Orthorhombic DyYFe2O6 from first principles

The starting structure is Materials Project mp-1225109.

Method
VASP relaxed the atoms and the lattice in PBE+U, with PBE PAW potentials (O, Fe_pv, Y_sv, Dy_3), a 520 eV cutoff, Gaussian smearing of 0.05 eV, U = 5.3 eV on Fe d and 3×4×4 k-points along the computed cell's own vectors. r2SCAN was run once at that geometry, with no U, from the same starting spins. The spins are collinear and spin–orbit coupling is left out, so no moment has an orbital part. An atom's moment is the part within a sphere round it, so the atoms' moments needn't add up to the cell's. In a test, such moments on V to Ni lay typically 0.2 to 0.4 μB from measured ordered moments. In a test, a search of spin orders like the one below ended with antiparallel spins for three in four known antiferromagnets, and with parallel ones for seven in eight ferromagnets.

Computing times, on virtual CPUs of a shared Intel Xeon server
Method | k-points | Work | Runs | Total CPU time
PBE+U (VASP) | 3×4×4 | 1 cell of 20 atoms, relaxed | 6 | 83 min
r2SCAN (VASP) | 3×4×4 | 1 cell of 20 atoms, fixed geometry | 1 | 38 min
A total includes any relaxation, mostly from another method's geometry, and further runs for band edges, spin states, other properties or references, whose cells and meshes can differ.

The 4f electrons of Dy are frozen in the core, as in Dy³⁺, so no computed moment includes theirs. By Hund's rules the free ion has 10 μB, from spin and orbit together, and a crystal's field can lower that. The PBE+U formation energy is against the pure elements, each relaxed by the same method but with no U on Fe. It includes the fitted corrections of Wang et al. (2021) that the Materials Project uses: −0.687 eV for each O and −2.256 eV for each Fe. In a test on known compounds, such values lay typically 0.05 eV per atom from measured enthalpies, and over 0.18 in one case of ten. It doesn't show whether the crystal is stable against other compounds.

Structure
The crystal is orthorhombic (Pmc21). Its 20-atom cell in fractional coordinates:
a, b, c = 7.698, 5.321, 5.63 Å; α, β, γ = 90°, 90°, 90°
O 0.8091 0.5568 0.8045
O 0.1909 0.4432 0.3045
O 0.3093 0.944 0.1963
O 0.6907 0.056 0.6963
O 0.6907 0.944 0.1963
O 0.3093 0.056 0.6963
O 0.1909 0.5568 0.8045
O 0.8091 0.4432 0.3045
O 0 0.8648 0.4572
O 0 0.1352 0.9572
O 0.5 0.6353 0.5415
O 0.5 0.3647 0.0415
Fe 0.7499 0.2502 0
Fe 0.2501 0.7498 0.5
Fe 0.2501 0.2502 0
Fe 0.7499 0.7498 0.5
Y 0 0.7311 0.0678
Y 0 0.2689 0.5678
Dy 0.5 0.7697 0.932
Dy 0.5 0.2303 0.432

Spin moments in μB, without the 4f electrons of Dy, in the same order of atoms:
PBE+U: 0.01 0.01 −0.01 −0.01 0.01 0.01 −0.01 −0.01 0.00 0.00 0.00 0.00 4.22 4.22 −4.22 −4.22 0.00 0.00 0.00 0.00
r2SCAN: 0.01 0.01 −0.01 −0.01 0.01 0.01 −0.01 −0.01 0.00 0.00 0.00 0.00 4.01 4.01 −4.01 −4.01 0.00 0.00 0.00 0.00

Results
Net spin moment of the 20-atom cell, without the 4f electrons of Dy: PBE+U gives 0.00 μB, r2SCAN gives 0.00 μB
Formation energy: PBE+U gives −2.896 eV/atom
Volume: PBE+U gives 11.53 Å³ per atom

In PBE+U the state given has antiparallel spins that cancel, and a gap at the computed k-points. Its spins started with sizes of 5 μB on Fe. The crystal was first relaxed from a start with parallel spins, and two other patterns of signs were then tried at that geometry. The lower lay 170 meV per atom of Fe below the first state, so it was relaxed in its turn and is the one given. The first had parallel spins, with a net moment of 20.00 μB for this cell. An order that wasn't tried may lie lower. The relaxation kept the symmetry of the atoms and their starting spins. Any distortions of under 0.02 Å were then averaged out.